BaSrBiSbO6 (Cm)

BaSrBiSbO6 was built from Ba2BiSbO6 (C2/m) by replacing 50% of the Ba by Sr in an ordered pattern.

We optimised the atoms and lattice with plane-wave HSE06 in our DFT code, keeping the symmetry. For comparison we relaxed it with r2SCAN (our DFT code) and the machine-learned potential MACE-MPA-0.

Computing times, on virtual CPUs of a shared AMD EPYC server
Method | k-points | One run
HSE06 (our DFT code) | 5×5×5 | 2.5 min on 2 CPUs
r2SCAN (our DFT code) | 5×5×5 | 95 s on 1 CPU
r2SCAN+D4 (our DFT code) | 5×5×5 | 51 s on 1 CPU
HLE17 (VASP) | 5×5×5 | not given
MACE-MPA-0 | n/a | under 1 s on 1 CPU
One run is the wall time to compute the 10-atom cell from scratch, at fixed geometry with those k-points, plus any analysis of its bands, orbitals and charges, which differs between methods.

Spin-orbit coupling is left out of the properties listed below, though the crystal holds Bi and Sb.

Band gap (eV): HSE06 gives 3.02, r2SCAN gives 2.42
Formation energy (eV/atom): HSE06 gives −2.028, r2SCAN gives −2.223, MACE-MPA-0 gives −2.196
Volume per atom (Å³): HSE06 gives 15.17, r2SCAN gives 15.26, MACE-MPA-0 gives 15.81
Harmonic-mean electron mass (m_e): r2SCAN gives 0.392
Harmonic-mean hole mass (m_e): r2SCAN gives 0.89

In HSE06 the gap is indirect.

At 0 K, HSE06 finds no imaginary vibration at the zone centre, though PBEsol in our DFT code finds it unstable against strain.

data_BaSrBiSbO6
_symmetry_space_group_name_H-M 'Cm'
_symmetry_Int_Tables_number 8
_cell_length_a 10.283
_cell_length_b 5.976
_cell_length_c 6.023
_cell_angle_alpha 90
_cell_angle_beta 124.94
_cell_angle_gamma 90
loop_
_atom_site_label
_atom_site_fract_x
_atom_site_fract_y
_atom_site_fract_z
O1 0.2734 0 0.18
O2 0.7305 0 0.8016
O3 0.0457 0.2575 0.3272
O4 0.4533 0.2267 0.6898
Sb1 0.4997 0 0.4995
Sr1 0.2469 0 0.7299
Ba1 0.752 0 0.2572
Bi1 0.9994 0 0.9978

Ba has 5 O at 2.62 to 2.79 Å; Sr has 5 O at 2.57 to 2.64 Å; Bi has 6 O at 2.30 to 2.37 Å.